Relaxed structures: Au7Ag2

Films of Au7Ag2 were cut with (0001) or (10-10) faces. Each has the bulk's composition, and bare surfaces. Indices refer to the conventional cell of the ordered crystal (P-31m). On the cubic axes of the simpler crystal in which Ag and Au aren't told apart, (0001) is of the type {111} and (10-10) is of the type {110}. The in-plane lattice was held at the bulk's, and all atoms relaxed.

The (0001) surface of Au7Ag2 (P-31m), 14.2 Å film, relaxed in r2SCAN:
18
Lattice="5.0194 0 0 -2.5097 4.3469 0 0 0 24.7696" pbc="T T F"
Au 3.34 0 6.412
Au 0.84 1.454 6.412
Au -1.67 2.893 6.412
Au 0 0 8.815
Ag 2.51 1.449 8.795
Ag 0 2.898 8.795
Au 1.679 0 11.167
Au -0.839 1.454 11.167
Au 1.67 2.893 11.167
Au 3.341 0 13.603
Au 0.839 1.454 13.603
Au -1.67 2.893 13.603
Au 0 0 15.954
Ag 2.51 1.449 15.975
Ag 0 2.898 15.975
Au 1.679 0 18.357
Au -0.84 1.454 18.357
Au 1.67 2.893 18.357

The (0001) surface of Au7Ag2 (P-31m), 14.2 Å film, relaxed in PBEsol:
18
Lattice="4.971 0 0 -2.4855 4.305 0 0 0 24.7696" pbc="T T F"
Au 3.309 0 6.493
Au 0.831 1.439 6.493
Au -1.655 2.866 6.493
Ag 2.485 1.435 8.845
Ag 0 2.87 8.845
Au 0 0 8.858
Au 1.661 0 11.189
Au -0.83 1.438 11.189
Au 1.655 2.867 11.189
Au 3.31 0 13.581
Au 0.83 1.438 13.581
Au -1.655 2.867 13.581
Au 0 0 15.911
Ag 2.485 1.435 15.924
Ag 0 2.87 15.924
Au 1.662 0 18.276
Au -0.831 1.439 18.276
Au 1.655 2.866 18.276

The (10-10) surface of Au7Ag2 (P-31m), 8.6 Å film, relaxed in r2SCAN:
18
Lattice="5.0194 0 0 0 7.2075 0 0 0 20.1954" pbc="T T F"
Ag 0 0 6.49
Au 3.315 2.415 6.611
Au 1.704 4.793 6.611
Au 2.51 0 7.823
Au 0.805 2.373 7.825
Au 4.214 4.834 7.825
Ag 0 0 9.37
Au 3.326 2.37 9.447
Au 1.693 4.838 9.447
Au 0.817 2.37 10.748
Au 4.203 4.838 10.748
Ag 2.51 0 10.826
Au 0 0 12.372
Au 3.315 2.373 12.37
Au 1.705 4.834 12.37
Au 0.806 2.415 13.584
Au 4.214 4.793 13.584
Ag 2.51 0 13.705

The (10-10) surface of Au7Ag2 (P-31m), 8.6 Å film, relaxed in PBEsol:
18
Lattice="4.971 0 0 0 7.1071 0 0 0 20.1954" pbc="T T F"
Ag 0 0 6.536
Au 3.288 2.378 6.628
Au 1.683 4.729 6.628
Au 2.485 0 7.86
Au 0.803 2.347 7.858
Au 4.168 4.76 7.858
Ag 0 0 9.38
Au 3.298 2.345 9.439
Au 1.673 4.762 9.439
Ag 2.485 0 10.815
Au 0.813 2.345 10.756
Au 4.158 4.762 10.756
Au 0 0 12.335
Au 3.288 2.347 12.337
Au 1.683 4.76 12.337
Au 0.803 2.378 13.568
Au 4.168 4.729 13.568
Ag 2.485 0 13.659
